Relaxed structures: VMo2NbO8

Hydrostatic pressure was applied to VMo2NbO8. The atoms and the lattice relaxed at each pressure.

VMo2NbO8 (Pmmm), at 3 GPa, relaxed in r2SCAN (VASP) (doubtful):
{"group": "Pmmm", "cell": {"a": 2.785, "b": 6.776, "c": 6.851}, "sites": [["Mo", "1d", 0.5, 0, 0.5], ["Mo", "1f", 0.5, 0.5, 0], ["Nb", "1g", 0, 0.5, 0.5], ["O", "2o", 0.5, 0.2051, 0], ["O", "2p", 0.5, 0.285, 0.5], ["O", "2q", 0, 0, 0.2846], ["O", "2r", 0, 0.5, 0.2122], ["V", "1a", 0, 0, 0]]}

VMo2NbO8 (Pmmm), at 3 GPa, relaxed in PBEsol (Quantum ESPRESSO) (doubtful):
{"group": "Pmmm", "cell": {"a": 2.755, "b": 6.766, "c": 6.839}, "sites": [["Mo", "1d", 0.5, 0, 0.5], ["Mo", "1f", 0.5, 0.5, 0], ["Nb", "1g", 0, 0.5, 0.5], ["O", "2o", 0.5, 0.2053, 0], ["O", "2p", 0.5, 0.284, 0.5], ["O", "2q", 0, 0, 0.2845], ["O", "2r", 0, 0.5, 0.2117], ["V", "1a", 0, 0, 0]]}

VMo2NbO8 (Pmmm), at 6 GPa, relaxed in r2SCAN (VASP) (doubtful):
{"group": "Pmmm", "cell": {"a": 2.773, "b": 6.755, "c": 6.83}, "sites": [["Mo", "1d", 0.5, 0, 0.5], ["Mo", "1f", 0.5, 0.5, 0], ["Nb", "1g", 0, 0.5, 0.5], ["O", "2o", 0.5, 0.2053, 0], ["O", "2p", 0.5, 0.2847, 0.5], ["O", "2q", 0, 0, 0.284], ["O", "2r", 0, 0.5, 0.2124], ["V", "1a", 0, 0, 0]]}

VMo2NbO8 (Pmmm), at 6 GPa, relaxed in PBEsol (Quantum ESPRESSO) (doubtful):
{"group": "Pmmm", "cell": {"a": 2.744, "b": 6.747, "c": 6.817}, "sites": [["Mo", "1d", 0.5, 0, 0.5], ["Mo", "1f", 0.5, 0.5, 0], ["Nb", "1g", 0, 0.5, 0.5], ["O", "2o", 0.5, 0.2055, 0], ["O", "2p", 0.5, 0.2836, 0.5], ["O", "2q", 0, 0, 0.2839], ["O", "2r", 0, 0.5, 0.2119], ["V", "1a", 0, 0, 0]]}

VMo2NbO8 (Pmmm), at 12 GPa, relaxed in r2SCAN (VASP) (doubtful):
{"group": "Pmmm", "cell": {"a": 2.75, "b": 6.721, "c": 6.788}, "sites": [["Mo", "1d", 0.5, 0, 0.5], ["Mo", "1f", 0.5, 0.5, 0], ["Nb", "1g", 0, 0.5, 0.5], ["O", "2o", 0.5, 0.2056, 0], ["O", "2p", 0.5, 0.284, 0.5], ["O", "2q", 0, 0, 0.2828], ["O", "2r", 0, 0.5, 0.2128], ["V", "1a", 0, 0, 0]]}

VMo2NbO8 (Pmmm), at 12 GPa, relaxed in PBEsol (Quantum ESPRESSO) (doubtful):
{"group": "Pmmm", "cell": {"a": 2.722, "b": 6.709, "c": 6.776}, "sites": [["Mo", "1d", 0.5, 0, 0.5], ["Mo", "1f", 0.5, 0.5, 0], ["Nb", "1g", 0, 0.5, 0.5], ["O", "2o", 0.5, 0.2059, 0], ["O", "2p", 0.5, 0.2832, 0.5], ["O", "2q", 0, 0, 0.2829], ["O", "2r", 0, 0.5, 0.2124], ["V", "1a", 0, 0, 0]]}
